Crystal record: NaScW2O8 (I-4)

The starting structure is that of CaWO4 (I4_1/a), with Ca replaced by equal parts of Na and Sc in one ordered arrangement.

VASP relaxed the cell in r2SCAN, with PBE PAW potentials (O, Na_pv, Sc_sv, W_sv), a 520 eV cutoff, Gaussian smearing of 0.02 eV. That geometry also served for mBJ (VASP). A copy was also relaxed with PBE (Quantum ESPRESSO) and the machine-learned potential PET-MAD-S 1.6.

Computing times, on virtual CPUs of a shared server
Method | k-points | One run
r2SCAN (VASP) | 7×7×7 | not given
r2SCAN (GPAW) | 7×7×7 | 24 min on 8 CPUs
PBE (Quantum ESPRESSO) | 7×7×7 | not given
mBJ (VASP) | 7×7×7 | not given
PET-MAD-S 1.6 | n/a | under 1 s on 1 CPU
One run is the wall time to compute the 12-atom cell from scratch, at fixed geometry with those k-points, plus any analysis of its bands, orbitals and charges, which differs between methods.

A machine-learned potential finds that this structure, once disturbed, distorts and gains at least 29 meV per atom. Spin-orbit coupling is left out of the properties listed below, though the crystal holds W.

Property | Method and value
Band gap (eV) | r2SCAN gives 3.67, mBJ gives 4.20, PBE gives 3.21
Formation energy (eV/atom) | r2SCAN gives −2.643, PBE gives −2.401
Volume per atom (Å³) | r2SCAN gives 11.68, PBE gives 12.10, PET-MAD-S 1.6 gives 11.69
Bulk modulus (GPa) | PET-MAD-S 1.6 gives 98
Harmonic-mean electron mass (m_e) | r2SCAN gives 2.185

In r2SCAN the gap is nearly direct; the valence edge is mainly O p; the conduction edge is mainly W d and Sc d.

At 0 K, PET-MAD-S 1.6 finds no imaginary vibration at the zone centre.

The crystal is tetragonal, I-4 (No. 82), with a = 5.066 Å, c = 10.917 Å. Its sites are O 8g (0.249, 0.157, 0.0931), 8g (0.180, 0.251, 1/3); Na 2b (0, 0, 1/2); Sc 2d (1/2, 0, 1/4); W 2c (0, 1/2, 1/4), 2a (0, 0, 0). Na has 8 O at 2.38 to 2.40 Å; Sc has 8 O at 2.25 to 2.28 Å; W has 4 O at 1.80 Å.